Orthorhombic Fe2PdNi5 from first principles

Fe2PdNi5 was derived from Fe2CoNi5 (Pmmm; itself made from Ni3Fe by substitution) by replacing Co by Pd.

Method
Structure relaxed by PBEsol in the program VASP. Also run on that structure: r2SCAN (VASP). Relaxed separately: the machine-learned potential SevenNet-0.

Computing times, on virtual CPUs of a shared Intel Xeon server
Method | k-points | One run
PBEsol (VASP) | 11×11×6 | 4.6 min on 8 CPUs
r2SCAN (VASP) | 11×11×6 | 8.1 min on 12 CPUs
SevenNet-0 | n/a | under 1 s on 1 CPU
One run is the wall time to compute the 8-atom cell from scratch, at fixed geometry with those k-points, plus any analysis of its bands, orbitals and charges, which differs between methods.

The density of states is a broadened average over interpolated bands, and can be 20% or more from the value at the Fermi level itself. The spins were started parallel, and another order may lie lower.

Structure
The crystal is orthorhombic (Pmmm). Its primitive cell in POSCAR format:
Fe2PdNi5
1.0
0 3.5445 0
0 0 3.5642
7.0991 0 0
Fe Pd Ni
2 1 5
Direct
0 0 0.7605
0 0 0.2395
0 0.5 0.5
0.5 0.5 0.7589
0.5 0 0
0 0.5 0
0.5 0.5 0.2411
0.5 0 0.5

Properties
Property | PBEsol | SevenNet-0 | r2SCAN
Formation energy (eV/atom) | −0.057 | 0.004 | n/a
Spin moment per atom (μB) | 1.17 | n/a | 1.27
Volume per atom (Å³) | 11.21 | 11.61 | n/a
Bulk modulus (GPa) | n/a | 165 | n/a
Density of states at E_F (states/eV per atom) | 0.77 | n/a | 0.63

It has no band gap in PBEsol, and the states at the Fermi level are mainly Ni d and Fe d.

Stability
At 0 K, SevenNet-0 finds no imaginary vibration in a supercell of 32 atoms.